Relaxed structures: GaAlN2

The amount of Zn in GaAlN2 was varied, by putting it in place of one Ga atom (site 2 of 4) in cells of 48 and 16 atoms. In each cell the atoms and the lattice relaxed.

GaAlN2 (P3m1), relaxed in PBE (VASP):
{"group": "P3m1", "cell": {"a": 3.173, "c": 20.55}, "sites": [["Al", "1a", 0, 0, 0.3779], ["Al", "1a", 0, 0, 0.8709], ["Al", "1c", "2/3", "1/3", 0.4993], ["Al", "1c", "2/3", "1/3", 0.7495], ["Ga", "1a", 0, 0, 0.1246], ["Ga", "1a", 0, 0, 0.6248], ["Ga", "1c", "2/3", "1/3", 0.2531], ["Ga", "1c", "2/3", "1/3", 0.9963], ["N", "1a", 0, 0, 0.2209], ["N", "1a", 0, 0, 0.4707], ["N", "1a", 0, 0, 0.7214], ["N", "1a", 0, 0, 0.9638], ["N", "1c", "2/3", "1/3", 0.0926], ["N", "1c", "2/3", "1/3", 0.3498], ["N", "1c", "2/3", "1/3", 0.5921], ["N", "1c", "2/3", "1/3", 0.8424]]}

Zn substituting for Ga (site 2 of 4) in GaAlN2 (P3m1), 8.33% Zn, relaxed in PBE (VASP):
{"group": "P31m", "cell": {"a": 5.491, "c": 20.608}, "sites": [["Al", "1a", 0, 0, 0.4989], ["Al", "1a", 0, 0, 0.7492], ["Al", "2b", "1/3", "2/3", 0.5001], ["Al", "2b", "1/3", "2/3", 0.7492], ["Al", "3c", 0, 0.3317, 0.3788], ["Al", "3c", 0, 0.3332, 0.8702], ["Ga", "1a", 0, 0, 0.9958], ["Ga", "2b", "1/3", "2/3", 0.2543], ["Ga", "2b", "1/3", "2/3", 0.9954], ["Ga", "3c", 0, 0.3328, 0.6249], ["Ga", "3c", 0, 0.3342, 0.1246], ["N", "1a", 0, 0, 0.092], ["N", "1a", 0, 0, 0.3537], ["N", "1a", 0, 0, 0.5921], ["N", "1a", 0, 0, 0.842], ["N", "2b", "1/3", "2/3", 0.0911], ["N", "2b", "1/3", "2/3", 0.35], ["N", "2b", "1/3", "2/3", 0.5928], ["N", "2b", "1/3", "2/3", 0.842], ["N", "3c", 0, 0.333, 0.963], ["N", "3c", 0, 0.3332, 0.7215], ["N", "3c", 0, 0.3353, 0.4717], ["N", "3c", 0, 0.342, 0.2192], ["Zn", "1a", 0, 0, 0.2552]]}

Zn substituting for Ga (site 2 of 4) in GaAlN2 (P3m1), 25% Zn, relaxed in PBE (VASP):
16
Lattice="3.1697 0 0 -1.5848 2.745 0 0 0 20.6626" pbc="T T T"
N 1.585 0.915 1.861
Ga 0 0 2.547
N 0 0 4.489
Zn 1.585 0.915 5.299
N 1.585 0.915 7.316
Al 0 0 7.845
N 0 0 9.778
Al 1.585 0.915 10.33
N 1.585 0.915 12.255
Ga 0 0 12.911
N 0 0 14.907
Al 1.585 0.915 15.474
N 1.585 0.915 17.389
Al 0 0 17.968
N 0 0 19.88
Ga 1.585 0.915 20.549
